Relaxed structures: Rb2Mg2SbBi

One point defect at a time was put into Rb2Mg2SbBi: Bi vacancy; Sb-on-Bi antisite. The perfect cell has 24 atoms. Its lattice was held, and the atoms relaxed.

A neutral Bi vacancy in Rb2Mg2SbBi (P4mm), 24-atom cell, relaxed in PBE (VASP):
{"group": "I4mm", "cell": {"a": 9.928, "c": 17.474}, "sites": [["Bi", "2a", 0, 0, 0.9052], ["Bi", "4b", 0, 0.5, 0.4043], ["Mg", "8d", 0, 0.2391, 0.5003], ["Mg", "8d", 0, 0.2511, 0.0024], ["Rb", "2a", 0, 0, 0.1708], ["Rb", "2a", 0, 0, 0.6734], ["Rb", "4b", 0, 0.5, 0.172], ["Rb", "8c", 0.2488, 0.2488, 0.8262], ["Sb", "8c", 0.25, 0.25, 0.5947]]}

A neutral Sb-on-Bi antisite in Rb2Mg2SbBi (P4mm), 24-atom cell, relaxed in PBE (VASP):
{"group": "I4mm", "cell": {"a": 9.928, "c": 17.474}, "sites": [["Bi", "2a", 0, 0, 0.9029], ["Bi", "4b", 0, 0.5, 0.4035], ["Mg", "8d", 0, 0.2485, 0.5013], ["Mg", "8d", 0, 0.2497, 0.0011], ["Rb", "2a", 0, 0, 0.1735], ["Rb", "2a", 0, 0, 0.6734], ["Rb", "4b", 0, 0.5, 0.1721], ["Rb", "8c", 0.2479, 0.2479, 0.3259], ["Sb", "2a", 0, 0, 0.4081], ["Sb", "8c", 0.2499, 0.2499, 0.0944]]}
